Relaxed structures: Y4SbBi3

In Y4SbBi3, one Bi atom in 12 (site 3 of 3) was replaced by As or Se. All runs used one cell of 32 atoms, in which the atoms and the lattice relaxed.

As substituting for Bi (site 3 of 3) in Y4SbBi3 (P2/c), 1 in 12, relaxed in r2SCAN:
32
Lattice="5.1173 0 7.234 0 8.8554 0 -10.2327 0 7.229" pbc="T T T"
Bi -0.632 1.105 1.806
Bi -0.633 5.537 1.808
Y -3.198 1.119 3.606
Y 0.676 3.34 3.609
Y -3.226 5.525 3.627
Y 0.751 7.73 3.555
Bi -5.759 1.104 5.43
Bi 1.923 1.104 5.417
Bi -1.918 3.322 5.424
Sb -5.761 5.538 5.434
Sb 1.925 5.538 5.414
Bi -1.918 7.748 5.424
Y -0.639 1.119 7.241
Y -4.512 3.34 7.238
Y 3.19 3.341 7.219
Y -0.611 5.525 7.22
Y 3.198 7.729 7.214
Y -8.265 1.048 7.308
Y -8.244 5.59 7.288
Y -4.587 7.73 7.293
Bi -3.204 1.105 9.041
Sb -7.035 3.322 9.038
Sb 0.64 3.324 9.041
Bi -3.203 5.537 9.039
As -7.035 7.743 9.038
Bi 0.64 7.747 9.041
Y -5.804 1.048 10.768
Y -5.826 5.59 10.788
Y -1.91 3.341 10.863
Y -1.917 7.729 10.867
Bi -4.476 3.32 12.655
Bi -4.476 7.747 12.655

As substituting for Bi (site 3 of 3) in Y4SbBi3 (P2/c), 1 in 12, relaxed in PBEsol:
32
Lattice="5.0509 0 7.1369 0 8.7358 0 -10.0926 0 7.1268" pbc="T T T"
Bi -0.625 1.091 1.781
Bi -0.627 5.462 1.784
Y 0.745 7.624 3.507
Y -3.156 1.107 3.553
Y 0.671 3.297 3.56
Y -3.185 5.448 3.576
Bi 1.898 1.09 5.346
Bi -1.891 3.278 5.349
Sb 1.9 5.463 5.342
Bi -1.891 7.645 5.349
Bi -5.679 1.09 5.352
Sb -5.681 5.463 5.356
Y -0.626 1.107 7.144
Y -4.452 3.297 7.137
Y 3.144 3.298 7.122
Y -0.596 5.448 7.122
Y 3.156 7.622 7.115
Y -8.147 1.03 7.211
Y -8.125 5.517 7.191
Y -4.526 7.624 7.191
Bi -3.156 1.091 8.916
Sb -6.937 3.277 8.912
Sb 0.635 3.279 8.917
Bi -3.155 5.462 8.914
As -6.937 7.639 8.912
Bi 0.635 7.643 8.917
Y -5.727 1.03 10.613
Y -5.749 5.517 10.634
Y -1.874 3.298 10.712
Y -1.886 7.622 10.72
Bi -4.411 3.274 12.481
Bi -4.411 7.643 12.481

As substituting for Bi (site 3 of 3) in Y4SbBi3 (P2/c), 1 in 12, relaxed in HSE06:
32
Lattice="5.1023 0 7.2129 0 8.8296 0 -10.2037 0 7.2086" pbc="T T T"
Bi -0.631 1.102 1.801
Bi -0.632 5.521 1.803
Y 0.747 7.708 3.545
Y -3.189 1.115 3.596
Y 0.673 3.33 3.599
Y -3.216 5.509 3.617
Bi -5.743 1.101 5.414
Bi 1.917 1.101 5.402
Bi -1.913 3.313 5.408
Sb -5.744 5.522 5.418
Sb 1.918 5.522 5.398
Bi -1.913 7.726 5.408
Y -0.637 1.115 7.22
Y -4.499 3.33 7.217
Y 3.181 3.331 7.198
Y -0.61 5.509 7.199
Y 3.188 7.706 7.193
Y -8.243 1.046 7.286
Y -8.221 5.573 7.267
Y -4.573 7.708 7.271
Bi -3.195 1.102 9.015
Sb -7.015 3.312 9.012
Sb 0.638 3.314 9.014
Bi -3.194 5.521 9.013
As -7.015 7.721 9.012
Bi 0.638 7.725 9.014
Y -5.787 1.046 10.738
Y -1.905 3.331 10.831
Y -5.809 5.573 10.758
Y -1.912 7.706 10.836
Bi -4.464 3.311 12.619
Bi -4.464 7.724 12.619

Se substituting for Bi (site 3 of 3) in Y4SbBi3 (P2/c), 1 in 12, relaxed in r2SCAN:
32
Lattice="5.1171 0 7.2358 0 8.8606 0 -10.2236 0 7.2247" pbc="T T T"
Bi -0.624 1.101 1.806
Bi -0.623 5.544 1.806
Y -3.197 1.123 3.601
Y 0.674 3.342 3.612
Y -3.224 5.523 3.622
Y 0.686 7.734 3.603
Bi -5.757 1.101 5.434
Bi 1.927 1.101 5.412
Bi -1.915 3.324 5.423
Sb -5.759 5.545 5.437
Sb 1.929 5.545 5.408
Bi -1.915 7.752 5.423
Y -0.633 1.123 7.244
Y -4.504 3.342 7.233
Y 3.178 3.343 7.229
Y -8.26 5.547 7.247
Y -0.606 5.523 7.224
Y -4.516 7.734 7.242
Y 3.195 7.733 7.217
Y -8.285 1.098 7.266
Bi -3.206 1.101 9.04
Sb -7.027 3.325 9.035
Sb 0.644 3.325 9.041
Bi -3.207 5.544 9.04
Se -7.027 7.748 9.035
Bi 0.644 7.752 9.041
Y -5.769 1.098 10.804
Y -5.794 5.547 10.823
Y -1.891 3.343 10.852
Y -1.908 7.733 10.864
Bi -4.468 3.323 12.653
Bi -4.468 7.752 12.653

Se substituting for Bi (site 3 of 3) in Y4SbBi3 (P2/c), 1 in 12, relaxed in PBEsol:
32
Lattice="5.0485 0 7.1377 0 8.7383 0 -10.0861 0 7.1265" pbc="T T T"
Bi -0.619 1.087 1.781
Bi -0.619 5.466 1.782
Y 0.694 7.625 3.544
Y -3.155 1.109 3.551
Y 0.669 3.298 3.563
Y -3.183 5.446 3.573
Bi 1.9 1.087 5.341
Bi -1.889 3.278 5.349
Sb 1.901 5.467 5.338
Bi -1.889 7.646 5.349
Bi -5.678 1.087 5.357
Sb -5.679 5.467 5.36
Y -0.623 1.109 7.147
Y -4.448 3.298 7.136
Y 3.135 3.299 7.129
Y -0.595 5.446 7.125
Y 3.152 7.624 7.117
Y -8.164 1.073 7.18
Y -8.139 5.48 7.159
Y -4.472 7.625 7.154
Bi -3.159 1.087 8.917
Sb -6.932 3.279 8.912
Sb 0.635 3.279 8.918
Bi -3.159 5.466 8.916
Se -6.932 7.641 8.912
Bi 0.635 7.645 8.918
Y -5.7 1.073 10.645
Y -1.865 3.299 10.707
Y -5.725 5.48 10.666
Y -1.882 7.624 10.719
Bi -4.408 3.276 12.481
Bi -4.408 7.646 12.481

Se substituting for Bi (site 3 of 3) in Y4SbBi3 (P2/c), 1 in 12, relaxed in HSE12s:
32
Lattice="5.105 0 7.2193 0 8.8401 0 -10.1985 0 7.2076" pbc="T T T"
Bi -0.622 1.099 1.801
Bi -0.621 5.531 1.801
Y -3.188 1.12 3.593
Y 0.671 3.334 3.605
Y -3.215 5.511 3.614
Y 0.685 7.716 3.594
Bi -5.743 1.099 5.421
Bi 1.923 1.099 5.399
Bi -1.91 3.316 5.41
Sb -5.745 5.532 5.425
Sb 1.925 5.532 5.395
Bi -1.91 7.735 5.41
Y -8.265 1.096 7.249
Y -0.632 1.12 7.227
Y -4.491 3.334 7.216
Y 3.172 3.335 7.212
Y -8.24 5.534 7.23
Y -0.605 5.511 7.207
Y -4.505 7.716 7.226
Y 3.188 7.715 7.201
Bi -3.199 1.099 9.019
Sb -7.009 3.317 9.014
Sb 0.642 3.318 9.02
Bi -3.199 5.531 9.019
Se -7.009 7.73 9.014
Bi 0.642 7.734 9.02
Y -5.754 1.096 10.778
Y -1.887 3.335 10.827
Y -5.779 5.534 10.798
Y -1.903 7.715 10.838
Bi -4.457 3.315 12.624
Bi -4.457 7.734 12.624

Se substituting for Bi (site 3 of 3) in Y4SbBi3 (P2/c), 1 in 12, relaxed in HSE06:
32
Lattice="5.1016 0 7.2145 0 8.8342 0 -10.1914 0 7.2025" pbc="T T T"
Bi -0.622 1.098 1.8
Bi -0.621 5.527 1.8
Y -3.186 1.12 3.59
Y 0.671 3.332 3.602
Y -3.213 5.507 3.611
Y 0.684 7.711 3.592
Bi -5.739 1.098 5.417
Bi 1.922 1.098 5.395
Bi -1.909 3.314 5.406
Sb -5.74 5.528 5.421
Sb 1.923 5.528 5.392
Bi -1.909 7.729 5.406
Y -8.259 1.095 7.244
Y -0.631 1.12 7.222
Y -4.488 3.332 7.211
Y 3.169 3.333 7.208
Y -8.234 5.53 7.225
Y -0.604 5.507 7.202
Y -4.501 7.711 7.221
Y 3.185 7.71 7.196
Bi -3.196 1.098 9.013
Sb -7.004 3.315 9.008
Sb 0.642 3.315 9.014
Bi -3.196 5.527 9.013
Se -7.004 7.725 9.008
Bi 0.642 7.728 9.014
Y -5.75 1.095 10.771
Y -1.885 3.333 10.82
Y -5.775 5.53 10.79
Y -1.901 7.71 10.831
Bi -4.454 3.313 12.615
Bi -4.454 7.729 12.615
